Relaxed structures: SnTiNb2S8

One point defect at a time was put into a sheet of SnTiNb2S8: S vacancy (site 6 of 8); S vacancy (site 7 of 8); Nb vacancy (site 1 of 2). The perfect cell has 36 atoms. Its lattice was held, and the atoms relaxed.

A sheet of SnTiNb2S8, relaxed in r2SCAN:
36
Lattice="10.4213 0 0 0 12.1914 0 0 0 16.1521" pbc="T T F"
S 1.737 7.042 6.509
S 5.211 7.042 6.509
S 8.684 7.042 6.509
S 1.737 1.166 6.622
S 5.211 1.166 6.622
S 8.684 1.166 6.622
S 0 4.088 6.631
S 3.474 4.088 6.631
S 6.948 4.088 6.631
S 0 10.02 6.664
S 3.474 10.02 6.664
S 6.948 10.02 6.664
Nb 0 6.132 8.03
Nb 3.474 6.132 8.03
Nb 6.948 6.132 8.03
Sn 0 0.047 8.064
Sn 3.474 0.047 8.064
Sn 6.948 0.047 8.064
Ti 1.737 3.203 8.097
Ti 5.211 3.203 8.097
Ti 8.684 3.203 8.097
Nb 1.737 8.924 8.082
Nb 5.211 8.924 8.082
Nb 8.684 8.924 8.082
S 0 2.192 9.482
S 3.474 2.192 9.482
S 6.948 2.192 9.482
S 1.737 5.134 9.522
S 5.211 5.134 9.522
S 8.684 5.134 9.522
S 1.737 11.036 9.489
S 5.211 11.036 9.489
S 8.684 11.036 9.489
S 0 8.069 9.604
S 3.474 8.069 9.604
S 6.948 8.069 9.604

A sheet of SnTiNb2S8, relaxed in PBEsol:
36
Lattice="10.2453 0 0 0 12.0331 0 0 0 16.1521" pbc="T T F"
S 1.708 6.924 6.489
S 5.123 6.924 6.489
S 8.538 6.924 6.489
S 1.708 1.189 6.62
S 5.123 1.189 6.62
S 8.538 1.189 6.62
S 0 4.032 6.605
S 3.415 4.032 6.605
S 6.83 4.032 6.605
S 0 9.885 6.655
S 3.415 9.885 6.655
S 6.83 9.885 6.655
Nb 0 6.031 8.034
Nb 3.415 6.031 8.034
Nb 6.83 6.031 8.034
Sn 0 0.061 8.087
Sn 3.415 0.061 8.087
Sn 6.83 0.061 8.087
Ti 1.708 3.194 8.094
Ti 5.123 3.194 8.094
Ti 8.538 3.194 8.094
Nb 1.708 8.776 8.057
Nb 5.123 8.776 8.057
Nb 8.538 8.776 8.057
S 0 2.192 9.499
S 3.415 2.192 9.499
S 6.83 2.192 9.499
S 1.708 5.078 9.55
S 5.123 5.078 9.55
S 8.538 5.078 9.55
S 1.708 10.857 9.5
S 5.123 10.857 9.5
S 8.538 10.857 9.5
S 0 7.961 9.605
S 3.415 7.961 9.605
S 6.83 7.961 9.605

A neutral S vacancy (site 6 of 8) in a sheet of SnTiNb2S8, 36-atom cell, relaxed in r2SCAN:
35
Lattice="10.4213 0 0 0 12.1914 0 0 0 16.1521" pbc="T T F"
S 1.737 6.851 6.487
S 5.259 7.052 6.459
S 8.636 7.052 6.459
S 1.737 1.108 6.632
S 5.29 1.235 6.556
S 8.605 1.235 6.556
S 6.948 4.105 6.648
S 3.504 4.088 6.694
S 10.391 4.088 6.694
S 0.047 10.071 6.717
S 3.426 10.071 6.717
S 6.948 10.069 6.687
Nb 1.737 8.697 7.749
Sn 3.616 0.174 7.92
Sn 10.279 0.174 7.92
Sn 6.948 0.028 8.112
Ti 5.288 3.253 8.118
Ti 8.607 3.253 8.118
Nb 3.787 6.078 8.108
Nb 10.108 6.078 8.108
Nb 6.948 6.197 8.107
Nb 5.298 8.844 8.086
Nb 8.597 8.844 8.086
Ti 1.737 3.324 8.201
S 0.011 2.129 9.481
S 3.463 2.129 9.481
S 6.948 2.147 9.513
S 1.737 5.178 9.5
S 0.091 8.117 9.479
S 3.383 8.117 9.479
S 5.096 11.035 9.47
S 8.799 11.035 9.47
S 5.255 5.091 9.675
S 8.64 5.091 9.675
S 6.948 8.117 9.715

A neutral S vacancy (site 6 of 8) in a sheet of SnTiNb2S8, 36-atom cell, relaxed in PBEsol:
35
Lattice="10.2453 0 0 0 12.0331 0 0 0 16.1521" pbc="T T F"
S 5.166 6.939 6.45
S 8.494 6.939 6.45
S 1.708 6.73 6.498
S 1.708 1.166 6.61
S 5.208 1.257 6.564
S 8.452 1.257 6.564
S 3.45 4.041 6.647
S 6.83 4.049 6.626
S 10.21 4.041 6.647
S 0.044 9.928 6.71
S 3.371 9.928 6.71
S 6.83 9.929 6.679
Nb 1.708 8.563 7.788
Sn 3.541 0.176 7.928
Sn 10.119 0.176 7.928
Sn 6.83 0.032 8.148
Ti 5.19 3.224 8.127
Ti 8.47 3.224 8.127
Ti 1.708 3.309 8.146
Nb 3.687 5.985 8.104
Nb 9.973 5.985 8.104
Nb 6.83 6.079 8.097
Nb 5.193 8.718 8.069
Nb 8.468 8.718 8.069
S 0.019 2.133 9.48
S 3.396 2.133 9.48
S 6.83 2.155 9.54
S 1.708 5.116 9.519
S 0.083 7.996 9.512
S 3.332 7.996 9.512
S 4.997 10.852 9.487
S 8.663 10.852 9.487
S 5.164 5.034 9.689
S 8.496 5.034 9.689
S 6.83 7.995 9.694

A neutral S vacancy (site 7 of 8) in a sheet of SnTiNb2S8, 36-atom cell, relaxed in r2SCAN:
35
Lattice="10.4213 0 0 0 12.1914 0 0 0 16.1521" pbc="T T F"
S 5.237 1.2 6.488
S 8.658 1.2 6.488
S 6.948 4.102 6.544
S 5.224 7.013 6.5
S 8.671 7.013 6.5
S 1.737 1.117 6.581
S 6.948 9.971 6.647
S 3.495 4.199 6.657
S 10.4 4.199 6.657
S 0.075 9.964 6.719
S 3.399 9.964 6.719
Sn 3.553 0.145 7.964
Sn 10.342 0.145 7.964
Ti 5.304 3.153 7.982
Ti 8.591 3.153 7.982
Sn 6.948 12.174 7.973
Ti 1.737 3.331 8.088
Nb 6.948 6.082 8.105
Nb 5.288 8.806 8.091
Nb 8.607 8.806 8.091
Nb 3.901 5.987 8.262
Nb 9.994 5.987 8.262
Nb 1.737 9.469 8.372
S 6.948 2.112 9.409
S 3.487 2.187 9.411
S 10.409 2.187 9.411
S 1.737 5.209 9.412
S 5.175 11.059 9.402
S 8.72 11.059 9.402
S 0.092 8.023 9.487
S 3.382 8.023 9.487
S 5.35 4.974 9.699
S 8.545 4.974 9.699
S 6.948 8.072 9.696
S 1.737 11.244 9.741

A neutral S vacancy (site 7 of 8) in a sheet of SnTiNb2S8, 36-atom cell, relaxed in PBEsol:
35
Lattice="10.2453 0 0 0 12.0331 0 0 0 16.1521" pbc="T T F"
S 5.151 1.229 6.461
S 8.509 1.229 6.461
S 6.83 4.065 6.514
S 5.128 6.909 6.506
S 8.533 6.909 6.506
S 1.708 1.162 6.555
S 3.436 4.157 6.626
S 10.225 4.157 6.626
S 6.83 9.817 6.64
S 0.072 9.814 6.719
S 3.343 9.814 6.719
Sn 3.491 0.145 7.947
Sn 10.17 0.145 7.947
Ti 5.211 3.134 7.975
Ti 8.449 3.134 7.975
Sn 6.83 12.024 7.963
Ti 1.708 3.306 8.055
Nb 6.83 5.983 8.098
Nb 5.187 8.683 8.104
Nb 8.474 8.683 8.104
Nb 3.803 5.892 8.268
Nb 9.858 5.892 8.268
Nb 1.708 9.316 8.395
S 6.83 2.109 9.415
S 3.425 2.177 9.406
S 10.235 2.177 9.406
S 5.087 10.888 9.41
S 8.573 10.888 9.41
S 1.708 5.135 9.454
S 0.082 7.903 9.541
S 3.333 7.903 9.541
S 5.263 4.904 9.707
S 8.398 4.904 9.707
S 6.83 7.949 9.707
S 1.708 11.09 9.752

A neutral Nb vacancy (site 1 of 2) in a sheet of SnTiNb2S8, 36-atom cell, relaxed in r2SCAN:
35
Lattice="10.4213 0 0 0 12.1914 0 0 0 16.1521" pbc="T T F"
S 1.786 7.043 6.529
S 5.211 7.01 6.519
S 8.635 7.043 6.529
S 3.453 10.156 6.519
S 6.969 10.156 6.519
S 0 10.127 6.563
S 1.766 1.158 6.691
S 5.211 1.212 6.711
S 8.655 1.158 6.691
S 0 3.947 6.725
S 3.483 4.065 6.752
S 6.938 4.065 6.752
Nb 5.211 8.99 7.651
Nb 1.653 8.888 7.892
Nb 8.768 8.888 7.892
Ti 1.63 3.149 8.116
Ti 8.792 3.149 8.116
Sn 0 0.071 8.159
Sn 3.494 0.056 8.159
Sn 6.927 0.056 8.159
Nb 3.261 5.978 8.152
Nb 7.16 5.978 8.152
Ti 5.211 3.103 8.35
S 0 8.176 9.429
S 3.507 8.16 9.356
S 6.915 8.16 9.356
S 5.211 5.207 9.514
S 5.211 11.012 9.469
S 1.746 11.057 9.477
S 8.676 11.057 9.477
S 0 2.219 9.623
S 3.452 2.161 9.61
S 6.969 2.161 9.61
S 1.757 5.117 9.573
S 8.664 5.117 9.573

A neutral Nb vacancy (site 1 of 2) in a sheet of SnTiNb2S8, 36-atom cell, relaxed in PBEsol:
35
Lattice="10.2453 0 0 0 12.0331 0 0 0 16.1521" pbc="T T F"
S 1.738 6.916 6.501
S 5.123 6.875 6.498
S 8.507 6.916 6.501
S 0 10.004 6.539
S 3.4 10.021 6.511
S 6.846 10.021 6.511
S 1.744 1.192 6.698
S 5.123 1.24 6.712
S 8.501 1.192 6.698
S 0 3.879 6.736
S 3.43 3.989 6.742
S 6.815 3.989 6.742
Nb 5.123 8.837 7.682
Nb 1.641 8.765 7.854
Nb 8.604 8.765 7.854
Nb 3.244 5.903 8.113
Nb 7.001 5.903 8.113
Sn 0 0.085 8.166
Sn 3.429 0.056 8.169
Sn 6.816 0.056 8.169
Ti 1.61 3.141 8.178
Ti 8.636 3.141 8.178
Ti 5.123 3.079 8.35
S 0 8.03 9.391
S 3.444 8.058 9.365
S 6.801 8.058 9.365
S 5.123 5.153 9.538
S 5.123 10.826 9.476
S 1.708 10.86 9.481
S 8.537 10.86 9.481
S 3.388 2.147 9.641
S 6.857 2.147 9.641
S 1.702 5.102 9.551
S 8.544 5.102 9.551
S 0 2.207 9.673
